Relaxed structures: CuBiHfS4

One point defect at a time was put into CuBiHfS4: Hf vacancy; Hf-on-Bi antisite; S interstitial. The perfect cell has 28 atoms. Its lattice was held, and the atoms relaxed.

A neutral Hf vacancy in CuBiHfS4 (Imma), 28-atom cell, spin-polarized, relaxed in r2SCAN:
{"group": "P2/m", "cell": {"a": 7.491, "b": 7.589, "c": 10.904, "beta": 90.0}, "sites": [["Bi", "4o", 0.2723, 0.2453, 0.2333], ["Cu", "2m", 0.2517, 0, 0.625], ["Cu", "2n", 0.2141, 0.5, 0.8857], ["Hf", "1a", 0, 0, 0], ["Hf", "1f", 0, 0.5, 0.5], ["Hf", "1h", 0.5, 0.5, 0.5], ["S", "2m", 0.0075, 0, 0.7646], ["S", "2m", 0.47, 0, 0.7638], ["S", "2n", 0.0036, 0.5, 0.7337], ["S", "2n", 0.4725, 0.5, 0.7366], ["S", "4o", 0.2394, 0.2417, 0.9893], ["S", "4o", 0.251, 0.2659, 0.5003]]}

A neutral Hf vacancy in CuBiHfS4 (Imma), 28-atom cell, spin-polarized, relaxed in PBEsol (doubtful):
{"group": "P2/m", "cell": {"a": 7.4, "b": 7.491, "c": 10.82, "beta": 90.0}, "sites": [["Bi", "4o", 0.2725, 0.2452, 0.2323], ["Cu", "2m", 0.2538, 0, 0.6239], ["Cu", "2n", 0.2211, 0.5, 0.8821], ["Hf", "1a", 0, 0, 0], ["Hf", "1f", 0, 0.5, 0.5], ["Hf", "1h", 0.5, 0.5, 0.5], ["S", "2m", 0.0097, 0, 0.7639], ["S", "2m", 0.462, 0, 0.7711], ["S", "2n", 0.0046, 0.5, 0.7338], ["S", "2n", 0.4668, 0.5, 0.7363], ["S", "4o", 0.2412, 0.2409, 0.9858], ["S", "4o", 0.2513, 0.2624, 0.5004]]}

A neutral Hf-on-Bi antisite in CuBiHfS4 (Imma), 28-atom cell, relaxed in r2SCAN:
{"group": "P2/m", "cell": {"a": 7.589, "b": 7.491, "c": 10.904, "beta": 90.0}, "sites": [["Bi", "1a", 0, 0, 0], ["Bi", "1f", 0, 0.5, 0.5], ["Bi", "1h", 0.5, 0.5, 0.5], ["Cu", "2m", 0.2445, 0, 0.6243], ["Cu", "2n", 0.2507, 0.5, 0.8782], ["Hf", "1d", 0.5, 0, 0], ["Hf", "4o", 0.2562, 0.2491, 0.2474], ["S", "2m", 0.0188, 0, 0.2548], ["S", "2m", 0.4988, 0, 0.7612], ["S", "2n", 0.0198, 0.5, 0.2381], ["S", "2n", 0.4901, 0.5, 0.2427], ["S", "4o", 0.2521, 0.2301, 0.4795], ["S", "4o", 0.2698, 0.2501, 0.0089]]}

A neutral Hf-on-Bi antisite in CuBiHfS4 (Imma), 28-atom cell, relaxed in PBEsol:
{"group": "P2/m", "cell": {"a": 7.491, "b": 7.4, "c": 10.82, "beta": 90.0}, "sites": [["Bi", "1a", 0, 0, 0], ["Bi", "1f", 0, 0.5, 0.5], ["Bi", "1h", 0.5, 0.5, 0.5], ["Cu", "2m", 0.2454, 0, 0.6256], ["Cu", "2n", 0.2486, 0.5, 0.8775], ["Hf", "1d", 0.5, 0, 0], ["Hf", "4o", 0.257, 0.2485, 0.2469], ["S", "2m", 0.0164, 0, 0.2559], ["S", "2m", 0.495, 0, 0.7607], ["S", "2n", 0.0181, 0.5, 0.2372], ["S", "2n", 0.493, 0.5, 0.2417], ["S", "4o", 0.2522, 0.2261, 0.4794], ["S", "4o", 0.2704, 0.2536, 0.0085]]}

A neutral S interstitial in CuBiHfS4 (Imma), 28-atom cell, relaxed in r2SCAN:
29
Lattice="-7.4912 0 0 0 -7.5895 0 0 0 10.9041" pbc="T T T"
Bi -0.1 -7.525 0.108
Bi -7.369 -3.724 0.111
S -1.95 -1.906 0.234
S -5.54 -1.721 0.271
Cu -3.733 -6.26 1.16
S -4.146 -3.402 1.943
Hf -2.032 -2.173 2.777
S -3.747 -0.199 2.8
S -7.392 -3.644 2.918
Hf -5.821 -1.671 2.925
S -0.201 -0.055 2.879
S -2.941 -4.503 3.232
Cu -7.488 -5.673 4.242
S -1.764 -1.866 5.35
S -5.744 -1.789 5.399
Bi -3.663 -7.497 5.543
S -5.743 -5.659 5.75
Bi -3.746 -3.709 5.738
S -1.694 -5.604 5.825
Cu -0.031 -1.869 6.88
S -0.031 -7.466 8.23
S -7.476 -3.863 8.248
S -3.731 -7.456 8.323
Hf -5.637 -5.695 8.265
Hf -1.864 -5.661 8.325
S -3.776 -3.88 8.45
Cu -3.757 -1.826 9.694
S -5.503 -5.746 10.774
S -2.005 -5.595 10.812

A neutral S interstitial in CuBiHfS4 (Imma), 28-atom cell, relaxed in PBEsol:
29
Lattice="-7.3995 0 0 0 -7.4911 0 0 0 10.8205" pbc="T T T"
Bi -0.105 -7.425 0.101
Bi -7.259 -3.686 0.116
S -1.941 -1.887 0.229
S -5.431 -1.68 0.279
Cu -3.648 -6.028 1.281
S -4.113 -3.342 1.868
Hf -2.011 -2.15 2.755
S -3.701 -0.195 2.784
S -7.297 -3.637 2.913
Hf -5.758 -1.659 2.909
S -0.231 -0.056 2.855
S -2.906 -4.491 3.17
Cu -0.007 -5.619 4.178
S -1.721 -1.869 5.306
S -5.712 -1.763 5.371
Bi -3.615 -7.414 5.507
S -5.71 -5.616 5.706
Bi -3.733 -3.675 5.666
S -1.652 -5.528 5.762
Cu -0.045 -1.849 6.855
S -0.031 -7.386 8.157
Hf -5.558 -5.619 8.21
Hf -1.836 -5.581 8.247
S -7.378 -3.794 8.177
S -3.677 -7.373 8.277
S -3.731 -3.804 8.376
Cu -3.703 -1.804 9.598
S -5.388 -5.685 10.705
S -1.994 -5.497 10.72
